Relaxed structures: Ta3B4

In Ta3B4, every Ta atom was replaced by Mo or Hf. Each began in the structure of Ta3B4, and the atoms and the lattice relaxed within its symmetry.

Ta3B4 (Immm), relaxed in r2SCAN-L (VASP):
{"group": "Immm", "cell": {"a": 3.136, "b": 3.3, "c": 14.021}, "sites": [["B", "4i", 0, 0, 0.436], ["B", "4j", 0, 0.5, 0.1333], ["Ta", "2a", 0, 0, 0], ["Ta", "4j", 0, 0.5, 0.3148]]}

Mo3B4 (Immm), relaxed in r2SCAN-L (VASP):
{"group": "Immm", "cell": {"a": 3.075, "b": 3.17, "c": 13.902}, "sites": [["B", "4i", 0, 0, 0.4353], ["B", "4j", 0, 0.5, 0.135], ["Mo", "2a", 0, 0, 0], ["Mo", "4j", 0, 0.5, 0.3166]]}

Hf3B4 (Immm), relaxed in r2SCAN-L (VASP):
{"group": "Immm", "cell": {"a": 3.177, "b": 3.494, "c": 14.621}, "sites": [["B", "4i", 0, 0, 0.4374], ["B", "4j", 0, 0.5, 0.1275], ["Hf", "2a", 0, 0, 0], ["Hf", "4j", 0, 0.5, 0.3166]]}

Mo3B4 (Immm), held on the lattice of Ta3B4, relaxed in r2SCAN (our DFT code):
{"group": "Immm", "cell": {"a": 3.135, "b": 3.286, "c": 14.004}, "sites": [["B", "4i", 0, 0, 0.4351], ["B", "4j", 0, 0.5, 0.1361], ["Mo", "2a", 0, 0, 0], ["Mo", "4j", 0, 0.5, 0.3176]]}

Mo3B4 (Immm), held on the lattice of Ta3B4, relaxed in PBEsol (our DFT code):
{"group": "Immm", "cell": {"a": 3.125, "b": 3.271, "c": 13.968}, "sites": [["B", "4i", 0, 0, 0.435], ["B", "4j", 0, 0.5, 0.1362], ["Mo", "2a", 0, 0, 0], ["Mo", "4j", 0, 0.5, 0.3174]]}

Mo3B4 (Immm), held on the lattice of Ta3B4, relaxed in r2SCAN-L (VASP):
{"group": "Immm", "cell": {"a": 3.136, "b": 3.3, "c": 14.021}, "sites": [["B", "4i", 0, 0, 0.4352], ["B", "4j", 0, 0.5, 0.1355], ["Mo", "2a", 0, 0, 0], ["Mo", "4j", 0, 0.5, 0.3173]]}

Mo3B4 (Immm), held on the lattice of Ta3B4, relaxed in HSE06 (our DFT code):
{"group": "Immm", "cell": {"a": 3.131, "b": 3.282, "c": 13.981}, "sites": [["B", "4i", 0, 0, 0.4348], ["B", "4j", 0, 0.5, 0.1373], ["Mo", "2a", 0, 0, 0], ["Mo", "4j", 0, 0.5, 0.3179]]}
